Relaxed structures: In6GaSb7

One point defect at a time was put into In6GaSb7: Sb-on-In antisite (site 5 of 6); Sb vacancy (site 1 of 7); Li interstitial. The perfect cell has 28 atoms. Its lattice was held, and the atoms relaxed.

In6GaSb7 (P1), relaxed in PBEsol:
28
Lattice="0 -9.148 0 9.9451 -2.287 0.0022 -4.1851 4.574 10.3744" pbc="T T T"
Sb 8.365 -9.148 0.342
Sb 8.365 -4.574 0.342
In 3.615 -6.861 1.465
In 3.615 -2.287 1.465
Sb 2.034 -4.575 1.888
Sb 2.034 -0.001 1.888
In 7.363 -9.148 2.977
In 7.363 -4.574 2.977
Sb 5.76 -6.861 3.294
Sb 5.76 -2.287 3.294
In 1.035 -4.574 4.525
In 1.035 0 4.525
Sb -0.558 -6.861 4.947
Sb -0.558 -2.287 4.947
In 4.789 -6.86 5.935
In 4.789 -2.286 5.935
Sb 3.197 -4.573 6.325
Sb 3.197 0.001 6.325
Ga -1.567 -2.287 7.412
Ga -1.567 2.287 7.412
Sb -2.979 -4.574 7.738
Sb -2.979 0 7.738
In 2.034 -4.574 8.886
In 2.034 0 8.886
Sb 0.414 -2.287 9.192
Sb 0.414 2.287 9.192
In 5.771 -6.861 10.305
In 5.771 -2.287 10.305

A neutral Sb-on-In antisite (site 5 of 6) in In6GaSb7 (P1), 28-atom cell, relaxed in PBEsol:
28
Lattice="0 -9.148 0 9.9451 -2.287 0.0022 -4.1851 4.574 10.3744" pbc="T T T"
Sb 8.346 -9.139 0.345
Sb 8.366 -4.578 0.323
Sb 3.638 -6.882 1.454
In 3.63 -2.285 1.46
Sb 1.973 -4.528 1.908
Sb 1.943 -0.071 1.918
In 7.381 -9.16 2.987
In 7.394 -4.533 2.955
Sb 5.755 -2.277 3.299
Sb 5.85 -6.84 3.386
In 1.028 -4.591 4.566
In 1.043 -0.009 4.589
Sb -0.554 -2.293 4.934
Sb -0.556 -6.876 4.96
In 4.798 -2.287 5.94
In 4.796 -6.849 5.978
Sb 3.208 -4.566 6.329
Sb 3.229 0.005 6.333
Ga -1.606 -2.297 7.362
Ga -1.573 2.281 7.413
Sb -2.975 -0.003 7.731
Sb -2.969 -4.583 7.751
In 2.032 -4.586 8.878
In 2.042 0.026 8.871
Sb 0.431 -2.278 9.045
Sb 0.401 2.291 9.187
In 5.737 -6.85 10.279
In 5.756 -2.297 10.276

A neutral Sb vacancy (site 1 of 7) in In6GaSb7 (P1), 28-atom cell, relaxed in PBEsol:
27
Lattice="0 -9.148 0 9.9451 -2.287 0.0022 -4.1851 4.574 10.3744" pbc="T T T"
Sb 8.262 -9.153 0.28
Sb 8.281 -4.542 0.337
In 3.612 -2.244 1.385
In 3.622 -6.865 1.686
Sb 1.909 0.016 1.652
Sb 2.014 -4.538 1.874
In 7.313 -9.114 2.945
In 7.311 -4.617 3.022
Sb 5.721 -2.282 3.285
Sb 5.73 -6.893 3.685
In 1.104 0.052 4.423
In 1.173 -4.655 4.58
Sb -0.582 -6.861 4.878
Sb -0.459 -2.296 4.941
In 4.616 -2.438 5.901
Sb 3.426 -4.95 6.312
Sb 3.271 0.024 6.309
In 5.516 -7.264 6.76
Ga -1.859 2.43 7.241
Ga -1.264 -1.759 7.399
Sb 6.821 -2.212 7.707
In 2.003 -4.593 8.728
In 1.944 0.049 8.812
Sb 0.218 2.358 9.03
Sb 0.428 -2.296 9.33
In 5.658 -6.838 9.9
In 5.683 -2.287 10.323

A neutral Li interstitial in In6GaSb7 (P1), 28-atom cell, relaxed in PBEsol:
29
Lattice="0 -9.148 0 9.9451 -2.287 0.0022 -4.1851 4.574 10.3744" pbc="T T T"
Sb 8.357 -9.151 0.334
Sb 8.351 -4.573 0.383
In 3.614 -6.85 1.459
In 3.625 -2.299 1.457
Sb 2.043 -4.571 1.899
Sb 2.065 -0.004 1.887
In 7.392 -9.145 2.976
In 7.338 -4.576 3.041
Sb 5.764 -6.879 3.273
Sb 5.77 -2.268 3.275
In 1.05 -4.585 4.529
In 0.976 0.012 4.477
Sb -0.566 -6.845 4.965
Sb -0.543 -2.302 4.95
In 4.795 -6.843 5.905
In 4.791 -2.305 5.903
Sb 3.198 -4.575 6.335
Sb 3.166 0.001 6.279
Ga -1.535 -2.283 7.416
Ga -1.577 2.283 7.424
Sb -2.96 -4.556 7.736
Sb -2.967 -0.019 7.734
Li 5.301 0.002 8.147
In 2.029 -4.581 8.885
In 2.026 0.007 8.88
Sb 0.43 -2.288 9.2
Sb 0.409 2.287 9.188
In -4.158 -4.554 10.334
In -4.166 -0.022 10.331
